Relaxed structures: GdPd2Si

Films of GdPd2Si were cut with (001) or (100) faces. Each has the bulk's composition, and bare surfaces. The in-plane lattice was held at the bulk's, and all atoms relaxed.

GdPd2Si (Pnma), spin-polarized, relaxed in r2SCAN:
{"group": "Pnma", "cell": {"a": 7.413, "b": 6.913, "c": 5.559}, "sites": [["Gd", "4c", 0.0302, 0.75, 0.8564], ["Pd", "8d", 0.175, 0.552, 0.4064], ["Si", "4c", 0.1238, 0.25, 0.6455]]}

The (001) surface of GdPd2Si (Pnma), 8.3 Å film, spin-polarized, relaxed in PBEsol:
24
Lattice="7.3214 0 0 0 6.8907 0 0 0 20.0825" pbc="T T F"
Si 4.386 1.723 6.641
Gd 0.261 5.168 6.638
Pd 2.359 0.352 6.986
Pd 2.359 3.093 6.986
Pd 5.001 3.784 7.798
Pd 5.001 6.553 7.798
Gd 7.182 1.723 7.974
Si 2.851 5.168 8.007
Si 6.479 5.168 9.268
Gd 3.44 1.723 9.365
Pd 1.3 3.814 9.576
Pd 1.3 6.522 9.576
Pd 6.021 0.368 10.507
Pd 6.021 3.077 10.507
Gd 3.881 5.168 10.717
Si 0.843 1.723 10.815
Si 4.47 1.723 12.075
Gd 0.14 5.168 12.108
Pd 2.32 0.338 12.284
Pd 2.32 3.107 12.284
Pd 4.962 3.797 13.097
Pd 4.962 6.539 13.097
Gd 7.06 1.723 13.445
Si 2.935 5.168 13.441

The (001) surface of GdPd2Si (Pnma), 8.3 Å film, spin-polarized, relaxed in r2SCAN:
24
Lattice="7.4135 0 0 0 6.9129 0 0 0 20.0825" pbc="T T F"
Si 4.446 1.728 6.614
Gd 0.269 5.185 6.621
Pd 2.401 0.345 6.952
Pd 2.401 3.112 6.952
Pd 5.061 3.792 7.769
Pd 5.061 6.577 7.769
Gd 7.273 1.728 7.962
Si 2.872 5.185 8.006
Si 6.55 5.185 9.25
Gd 3.464 1.728 9.347
Pd 1.31 3.824 9.571
Pd 1.31 6.546 9.571
Pd 6.104 0.367 10.511
Pd 6.104 3.089 10.511
Gd 3.95 5.185 10.736
Si 0.864 1.728 10.833
Si 4.541 1.728 12.077
Gd 0.141 5.185 12.121
Pd 2.352 0.336 12.314
Pd 2.352 3.121 12.314
Pd 5.013 3.801 13.13
Pd 5.013 6.568 13.13
Gd 7.144 1.728 13.462
Si 2.967 5.185 13.469

The (100) surface of GdPd2Si (Pnma), 11.0 Å film, spin-polarized, relaxed in PBEsol:
24
Lattice="6.8907 0 0 0 5.5022 0 0 0 22.8961" pbc="T T F"
Pd 0.356 3.325 6.699
Pd 3.09 3.325 6.699
Si 5.168 2.011 6.937
Gd 1.723 0.803 7.409
Gd 5.168 4.778 7.988
Si 1.723 3.557 8.672
Pd 3.798 2.187 9.147
Pd 6.538 2.187 9.147
Pd 0.362 4.984 10.142
Pd 3.083 4.984 10.142
Si 5.168 0.748 10.577
Gd 1.723 2.005 11.245
Gd 5.168 3.498 11.651
Si 1.723 4.754 12.319
Pd 3.808 0.518 12.754
Pd 6.528 0.518 12.754
Pd 0.352 3.316 13.749
Pd 3.093 3.316 13.749
Si 5.168 1.946 14.224
Gd 1.723 0.724 14.908
Gd 5.168 4.699 15.487
Si 1.723 3.491 15.959
Pd 3.801 2.177 16.197
Pd 6.535 2.177 16.197

The (100) surface of GdPd2Si (Pnma), 11.0 Å film, spin-polarized, relaxed in r2SCAN:
24
Lattice="6.9129 0 0 0 5.5592 0 0 0 22.8961" pbc="T T F"
Pd 0.356 3.361 6.644
Pd 3.101 3.361 6.644
Si 5.185 2.022 6.881
Gd 1.728 0.837 7.363
Gd 5.185 4.819 7.958
Si 1.728 3.615 8.628
Pd 3.805 2.194 9.102
Pd 6.565 2.194 9.102
Pd 0.363 5.035 10.129
Pd 3.094 5.035 10.129
Si 5.185 0.775 10.558
Gd 1.728 2.009 11.227
Gd 5.185 3.55 11.669
Si 1.728 4.784 12.338
Pd 3.819 0.524 12.767
Pd 6.55 0.524 12.767
Pd 0.348 3.365 13.794
Pd 3.108 3.365 13.794
Si 5.185 1.945 14.268
Gd 1.728 0.74 14.938
Gd 5.185 4.722 15.533
Si 1.728 3.537 16.015
Pd 3.812 2.198 16.252
Pd 6.557 2.198 16.252
